Relaxed structures: YSi2

In YSi2, one Si atom in 36 was replaced by Ga or Sb. All runs used one cell of 54 atoms, in which the atoms and the lattice relaxed.

YSi2 (I41/amd), relaxed in PBEsol:
{"group": "I4_1/amd", "origin": 2, "cell": {"a": 3.935, "c": 14.502}, "sites": [["Si", "8e", 0, 0.25, 0.293], ["Y", "4a", 0, 0.25, 0.875]]}

YSi2 (I41/amd), relaxed in HSE06:
{"group": "I4_1/amd", "origin": 2, "cell": {"a": 3.95, "c": 14.656}, "sites": [["Si", "8e", 0, 0.25, 0.2928], ["Y", "4a", 0, 0.25, 0.875]]}

YSi2 (I41/amd), relaxed in HISS:
{"group": "I4_1/amd", "origin": 2, "cell": {"a": 3.949, "c": 14.516}, "sites": [["Si", "8e", 0, 0.25, 0.2925], ["Y", "4a", 0, 0.25, 0.875]]}

Ga substituting for Si in YSi2 (I41/amd), 1 in 36, relaxed in r2SCAN:
{"group": "Imm2", "cell": {"a": 11.959, "b": 11.997, "c": 14.466}, "sites": [["Ga", "2b", 0, 0.5, 0.7497], ["Si", "2a", 0, 0, 0.3357], ["Si", "2a", 0, 0, 0.5006], ["Si", "2b", 0, 0.5, 0.5841], ["Si", "4c", 0.1648, 0, 0.2465], ["Si", "4c", 0.166, 0.5, 0.9988], ["Si", "4c", 0.1664, 0, 0.0821], ["Si", "4c", 0.1707, 0.5, 0.8348], ["Si", "4d", 0, 0.1663, 0.5853], ["Si", "4d", 0, 0.1674, 0.7503], ["Si", "4d", 0, 0.3328, 0.5009], ["Si", "4d", 0, 0.3337, 0.3358], ["Si", "8e", 0.1652, 0.334, 0.2492], ["Si", "8e", 0.1665, 0.3339, 0.0838], ["Si", "8e", 0.1665, 0.1673, 0.9987], ["Si", "8e", 0.1678, 0.1663, 0.8335], ["Y", "2a", 0, 0, 0.9156], ["Y", "2b", 0, 0.5, 0.1675], ["Y", "4c", 0.1666, 0.5, 0.4171], ["Y", "4c", 0.1671, 0, 0.6671], ["Y", "4d", 0, 0.1678, 0.1655], ["Y", "4d", 0, 0.3309, 0.9178], ["Y", "8e", 0.166, 0.1674, 0.4174], ["Y", "8e", 0.1695, 0.3305, 0.6657]]}

Ga substituting for Si in YSi2 (I41/amd), 1 in 36, relaxed in PBEsol:
{"group": "Imm2", "cell": {"a": 11.801, "b": 11.84, "c": 14.489}, "sites": [["Ga", "2b", 0, 0.5, 0.7495], ["Si", "2a", 0, 0, 0.3358], ["Si", "2a", 0, 0, 0.4997], ["Si", "2b", 0, 0.5, 0.5847], ["Si", "4c", 0.1649, 0, 0.2463], ["Si", "4c", 0.1659, 0.5, 0.9984], ["Si", "4c", 0.1663, 0, 0.0828], ["Si", "4c", 0.1705, 0.5, 0.8351], ["Si", "4d", 0, 0.1662, 0.5855], ["Si", "4d", 0, 0.1677, 0.7495], ["Si", "4d", 0, 0.3329, 0.5004], ["Si", "4d", 0, 0.3335, 0.3363], ["Si", "8e", 0.1654, 0.3339, 0.2486], ["Si", "8e", 0.1663, 0.3339, 0.0843], ["Si", "8e", 0.1664, 0.1672, 0.9984], ["Si", "8e", 0.1676, 0.1665, 0.8342], ["Y", "2a", 0, 0, 0.9156], ["Y", "2b", 0, 0.5, 0.1675], ["Y", "4c", 0.1666, 0.5, 0.4173], ["Y", "4c", 0.167, 0, 0.667], ["Y", "4d", 0, 0.1676, 0.1656], ["Y", "4d", 0, 0.3313, 0.9178], ["Y", "8e", 0.1662, 0.1672, 0.4173], ["Y", "8e", 0.1694, 0.3309, 0.6654]]}

Ga substituting for Si in YSi2 (I41/amd), 1 in 36, relaxed in r2SCAN+SOC:
{"group": "Imm2", "cell": {"a": 11.959, "b": 11.987, "c": 14.48}, "sites": [["Ga", "2b", 0, 0.5, 0.7497], ["Si", "2a", 0, 0, 0.3357], ["Si", "2a", 0, 0, 0.5005], ["Si", "2b", 0, 0.5, 0.5841], ["Si", "4c", 0.1648, 0, 0.2465], ["Si", "4c", 0.166, 0.5, 0.9988], ["Si", "4c", 0.1663, 0, 0.0822], ["Si", "4c", 0.1707, 0.5, 0.8348], ["Si", "4d", 0, 0.1663, 0.5854], ["Si", "4d", 0, 0.1675, 0.7503], ["Si", "4d", 0, 0.3328, 0.5009], ["Si", "4d", 0, 0.3336, 0.3358], ["Si", "8e", 0.1652, 0.334, 0.2492], ["Si", "8e", 0.1664, 0.3339, 0.0839], ["Si", "8e", 0.1665, 0.1673, 0.9986], ["Si", "8e", 0.1678, 0.1663, 0.8335], ["Y", "2a", 0, 0, 0.9156], ["Y", "2b", 0, 0.5, 0.1676], ["Y", "4c", 0.1666, 0.5, 0.4171], ["Y", "4c", 0.1671, 0, 0.6671], ["Y", "4d", 0, 0.1678, 0.1656], ["Y", "4d", 0, 0.3309, 0.9178], ["Y", "8e", 0.166, 0.1674, 0.4173], ["Y", "8e", 0.1695, 0.3305, 0.6656]]}

Ga substituting for Si in YSi2 (I41/amd), 1 in 36, relaxed in HSE06:
{"group": "Imm2", "cell": {"a": 11.819, "b": 11.916, "c": 14.642}, "sites": [["Ga", "2b", 0, 0.5, 0.7493], ["Si", "2a", 0, 0, 0.3362], ["Si", "2a", 0, 0, 0.5005], ["Si", "2b", 0, 0.5, 0.5847], ["Si", "4c", 0.1643, 0, 0.2454], ["Si", "4c", 0.1658, 0.5, 0.9985], ["Si", "4c", 0.1662, 0, 0.082], ["Si", "4c", 0.1716, 0.5, 0.8351], ["Si", "4d", 0, 0.166, 0.5854], ["Si", "4d", 0, 0.1679, 0.7494], ["Si", "4d", 0, 0.3327, 0.5015], ["Si", "4d", 0, 0.3336, 0.3371], ["Si", "8e", 0.165, 0.3339, 0.2483], ["Si", "8e", 0.1661, 0.3341, 0.0836], ["Si", "8e", 0.1664, 0.1674, 0.9989], ["Si", "8e", 0.1679, 0.1665, 0.8343], ["Y", "2a", 0, 0, 0.9159], ["Y", "2b", 0, 0.5, 0.1676], ["Y", "4c", 0.1667, 0.5, 0.4177], ["Y", "4c", 0.1673, 0, 0.6669], ["Y", "4d", 0, 0.1679, 0.1652], ["Y", "4d", 0, 0.3311, 0.9177], ["Y", "8e", 0.166, 0.1674, 0.4176], ["Y", "8e", 0.1699, 0.3305, 0.6653]]}

Sb substituting for Si in YSi2 (I41/amd), 1 in 36, relaxed in r2SCAN:
{"group": "Imm2", "cell": {"a": 11.801, "b": 11.967, "c": 14.944}, "sites": [["Sb", "2b", 0, 0.5, 0.7491], ["Si", "2a", 0, 0, 0.3326], ["Si", "2a", 0, 0, 0.4964], ["Si", "2b", 0, 0.5, 0.5662], ["Si", "4c", 0.1643, 0, 0.0827], ["Si", "4c", 0.1662, 0.5, 0.0109], ["Si", "4c", 0.171, 0, 0.2471], ["Si", "4c", 0.1772, 0.5, 0.8544], ["Si", "4d", 0, 0.1653, 0.5825], ["Si", "4d", 0, 0.1694, 0.7457], ["Si", "4d", 0, 0.3298, 0.4938], ["Si", "4d", 0, 0.3322, 0.3325], ["Si", "8e", 0.1647, 0.1695, 0.8348], ["Si", "8e", 0.1654, 0.1657, 0.9979], ["Si", "8e", 0.1657, 0.3295, 0.0867], ["Si", "8e", 0.1687, 0.3316, 0.248], ["Y", "2a", 0, 0, 0.9136], ["Y", "2b", 0, 0.5, 0.1705], ["Y", "4c", 0.1655, 0, 0.6675], ["Y", "4c", 0.1684, 0.5, 0.4122], ["Y", "4d", 0, 0.1659, 0.1684], ["Y", "4d", 0, 0.3331, 0.9254], ["Y", "8e", 0.1662, 0.1684, 0.4185], ["Y", "8e", 0.1684, 0.3316, 0.6579]]}

Sb substituting for Si in YSi2 (I41/amd), 1 in 36, relaxed in PBEsol:
{"group": "Imm2", "cell": {"a": 11.654, "b": 11.802, "c": 14.948}, "sites": [["Sb", "2b", 0, 0.5, 0.7489], ["Si", "2a", 0, 0, 0.3327], ["Si", "2a", 0, 0, 0.4953], ["Si", "2b", 0, 0.5, 0.5685], ["Si", "4c", 0.1639, 0, 0.0835], ["Si", "4c", 0.1664, 0.5, 0.0096], ["Si", "4c", 0.1714, 0, 0.2464], ["Si", "4c", 0.1769, 0.5, 0.8534], ["Si", "4d", 0, 0.1649, 0.5831], ["Si", "4d", 0, 0.1698, 0.745], ["Si", "4d", 0, 0.3298, 0.4938], ["Si", "4d", 0, 0.3323, 0.3335], ["Si", "8e", 0.1647, 0.1701, 0.8356], ["Si", "8e", 0.1652, 0.3297, 0.0871], ["Si", "8e", 0.1653, 0.1657, 0.9973], ["Si", "8e", 0.1687, 0.3314, 0.2475], ["Y", "2a", 0, 0, 0.9134], ["Y", "2b", 0, 0.5, 0.1702], ["Y", "4c", 0.1659, 0, 0.6676], ["Y", "4c", 0.1682, 0.5, 0.4126], ["Y", "4d", 0, 0.1659, 0.1686], ["Y", "4d", 0, 0.3337, 0.9253], ["Y", "8e", 0.1661, 0.1681, 0.419], ["Y", "8e", 0.1683, 0.3317, 0.6574]]}

Sb substituting for Si in YSi2 (I41/amd), 1 in 36, relaxed in r2SCAN+SOC:
{"group": "Imm2", "cell": {"a": 11.797, "b": 11.962, "c": 14.958}, "sites": [["Sb", "2b", 0, 0.5, 0.7492], ["Si", "2a", 0, 0, 0.3326], ["Si", "2a", 0, 0, 0.4964], ["Si", "2b", 0, 0.5, 0.5663], ["Si", "4c", 0.1643, 0, 0.0827], ["Si", "4c", 0.1662, 0.5, 0.0108], ["Si", "4c", 0.171, 0, 0.247], ["Si", "4c", 0.1773, 0.5, 0.8544], ["Si", "4d", 0, 0.1653, 0.5825], ["Si", "4d", 0, 0.1694, 0.7457], ["Si", "4d", 0, 0.3298, 0.4939], ["Si", "4d", 0, 0.3323, 0.3325], ["Si", "8e", 0.1648, 0.1695, 0.8349], ["Si", "8e", 0.1654, 0.1657, 0.9979], ["Si", "8e", 0.1656, 0.3295, 0.0867], ["Si", "8e", 0.1687, 0.3316, 0.248], ["Y", "2a", 0, 0, 0.9136], ["Y", "2b", 0, 0.5, 0.1706], ["Y", "4c", 0.1655, 0, 0.6676], ["Y", "4c", 0.1684, 0.5, 0.4123], ["Y", "4d", 0, 0.166, 0.1684], ["Y", "4d", 0, 0.3331, 0.9254], ["Y", "8e", 0.1662, 0.1683, 0.4185], ["Y", "8e", 0.1684, 0.3316, 0.6578]]}

Sb substituting for Si in YSi2 (I41/amd), 1 in 36, relaxed in HSE06:
{"group": "Imm2", "cell": {"a": 11.725, "b": 11.842, "c": 15.118}, "sites": [["Sb", "2b", 0, 0.5, 0.751], ["Si", "2a", 0, 0, 0.3308], ["Si", "2a", 0, 0, 0.4947], ["Si", "2b", 0, 0.5, 0.5685], ["Si", "4c", 0.1632, 0, 0.0824], ["Si", "4c", 0.1662, 0.5, 0.0105], ["Si", "4c", 0.1723, 0, 0.2467], ["Si", "4c", 0.1768, 0.5, 0.8549], ["Si", "4d", 0, 0.1648, 0.5828], ["Si", "4d", 0, 0.1704, 0.7454], ["Si", "4d", 0, 0.3302, 0.4938], ["Si", "4d", 0, 0.3322, 0.3331], ["Si", "8e", 0.1648, 0.1702, 0.8347], ["Si", "8e", 0.165, 0.1662, 0.9971], ["Si", "8e", 0.1653, 0.3295, 0.0875], ["Si", "8e", 0.1685, 0.3313, 0.2478], ["Y", "2a", 0, 0, 0.9125], ["Y", "2b", 0, 0.5, 0.1705], ["Y", "4c", 0.1655, 0, 0.6678], ["Y", "4c", 0.1682, 0.5, 0.4128], ["Y", "4d", 0, 0.1659, 0.1688], ["Y", "4d", 0, 0.3335, 0.9257], ["Y", "8e", 0.166, 0.1681, 0.419], ["Y", "8e", 0.1684, 0.3323, 0.657]]}

Sb substituting for Si in YSi2 (I41/amd), 1 in 36, relaxed in HISS:
{"group": "Imm2", "cell": {"a": 11.704, "b": 11.787, "c": 15.082}, "sites": [["Sb", "2b", 0, 0.5, 0.7527], ["Si", "2a", 0, 0, 0.3305], ["Si", "2a", 0, 0, 0.4946], ["Si", "2b", 0, 0.5, 0.5687], ["Si", "4c", 0.1631, 0, 0.0822], ["Si", "4c", 0.1661, 0.5, 0.0104], ["Si", "4c", 0.1723, 0, 0.2472], ["Si", "4c", 0.177, 0.5, 0.8549], ["Si", "4d", 0, 0.1651, 0.5825], ["Si", "4d", 0, 0.1705, 0.7457], ["Si", "4d", 0, 0.3307, 0.4934], ["Si", "4d", 0, 0.3322, 0.3327], ["Si", "8e", 0.1648, 0.1703, 0.8341], ["Si", "8e", 0.165, 0.1663, 0.9971], ["Si", "8e", 0.1654, 0.3296, 0.0877], ["Si", "8e", 0.1685, 0.3312, 0.2481], ["Y", "2a", 0, 0, 0.9121], ["Y", "2b", 0, 0.5, 0.1706], ["Y", "4c", 0.1653, 0, 0.6676], ["Y", "4c", 0.1682, 0.5, 0.4126], ["Y", "4d", 0, 0.1658, 0.169], ["Y", "4d", 0, 0.3333, 0.9258], ["Y", "8e", 0.166, 0.1682, 0.4189], ["Y", "8e", 0.1682, 0.3326, 0.6571]]}
